Crystal record: KYCr2O6 (P4/mmm)

KYCr2O6 was built from RbYV2O6 (P4/mmm; itself made from SrVO3 by substitution) by replacing V by Cr, then replacing Rb by K.

How was it computed?
The DFT code relaxed the cell in PBE, with the DFT code's soft PAW datasets, plane waves to 420 eV, Gaussian smearing of 0.1 eV. A copy was also relaxed with the machine-learned potential PET-OMat-S.

Computing times, on virtual CPUs of a shared Intel Xeon (Granite Rapids) server
Method | k-points | One run
PBE | 8×8×4 | 2 min on 1 CPU
PET-OMat-S | n/a | under 1 s on 1 CPU
One run is the wall time to compute the 10-atom cell from scratch, at fixed geometry with those k-points, plus any analysis of its bands, orbitals and charges, which differs between methods.

A machine-learned potential finds that this structure, once disturbed, distorts and gains at least 25 meV per atom. The density of states is a broadened average over interpolated bands, and can be 20% or more from the value at the Fermi level itself. PBE often misses the gap of magnetic compounds like this one. Bulk KYCr2O6 was computed with parallel spins. At its relaxed geometry under PBE, the lower of two antiparallel starts ends about 15 meV per magnetic atom higher, and no other order was tried.

What does the calculation predict?
Property | PBE | PET-OMat-S
Formation energy (eV/atom) | −2.237 | n/a
Spin moment per atom (μB) | 0.40 | n/a
Volume per atom (Å³) | 11.00 | 11.28
Bulk modulus (GPa) | n/a | 156
Density of states at E_F (states/eV per atom) | 0.36 | n/a

It has no band gap in PBE, and the states at the Fermi level are mainly Cr d and O p.

What is known of its stability?
At 0 K, PET-OMat-S finds it unstable, with imaginary vibration at the zone centre (down to 96i cm⁻¹).

Where are the atoms?
The crystal is tetragonal, P4/mmm (No. 123), with a = 3.855 Å, c = 7.404 Å. Its sites are O 4i (0, 1/2, 0.220), 1c (1/2, 1/2, 0), 1d (1/2, 1/2, 1/2); Cr 2h (1/2, 1/2, 0.253); K 1b (0, 0, 1/2); Y 1a (0, 0, 0).